NaAc2OsSe6 (Fm-3m)

NaAc2OsSe6 was derived from NaAc2FeO6 (Fm-3m) by replacing O by Se, then replacing Fe by Os.

How was it computed?
Structure relaxed by r2SCAN in our DFT code. Also run on that structure: the hybrid HSE06 (our DFT code). Relaxed separately: PBEsol (our DFT code) and the machine-learned potential PET-OMat-S.

Computing times, on virtual CPUs of a shared AMD EPYC server
Method | k-points | One run
r2SCAN (our DFT code) | 5×5×5 | 45 s on 1 CPU
r2SCAN (VASP) | 5×5×5 | not given
PBEsol (our DFT code) | 5×5×5 | 29 s on 1 CPU
r2SCAN (our DFT code, second run) | 5×5×5 | 30 s on 2 CPUs
MS1 (VASP) | 5×5×5 | not given
HSE06 (our DFT code) | 5×5×5 | 50 s on 12 CPUs
PET-OMat-S | n/a | under 1 s on 1 CPU
One run is the wall time to compute the 10-atom cell from scratch, at fixed geometry with those k-points, plus any analysis of its bands, orbitals and charges, which differs between methods.

A machine-learned potential finds that this structure, once disturbed, distorts and gains at least 194 meV per atom. HSE06 tends to make a metal's bands too wide and its moments too large, so a GGA is often nearer to measurement. The density of states is a broadened average over interpolated bands, and can be 20% or more from the value at the Fermi level itself.

What does the calculation predict?
Method | Formation energy (eV/atom) | Volume per atom (Å³) | Density of states at E_F (states/eV per atom) | Highest phonon at Γ (cm⁻¹)
r2SCAN | −1.089 | 25.55 | 0.92 | n/a
HSE06 | n/a | n/a | 0.80 | n/a
PBEsol | −0.885 | 24.65 | 0.94 | 327
PET-OMat-S | −0.877 | 26.30 | n/a | 298

It has no band gap in r2SCAN, and the states at the Fermi level are mainly Se p and Os d. It has none in HSE06 either.

What is known of its stability?
At 0 K, PBEsol finds it unstable, with imaginary vibration at the zone centre (down to 87i cm⁻¹).

Where are the atoms?
The crystal is cubic (Fm-3m). Its primitive cell in extended XYZ format, in Å:
10
Lattice="0 5.0364 5.0364 5.0364 0 5.0364 5.0364 5.0364 0" pbc="T T T"
Se 2.597 5.036 5.036
Se 7.476 5.036 5.036
Se 5.036 2.597 5.036
Se 5.036 7.476 5.036
Se 5.036 5.036 2.597
Se 5.036 5.036 7.476
Na 0 0 0
Os 5.036 5.036 5.036
Ac 2.518 2.518 2.518
Ac 7.555 7.555 7.555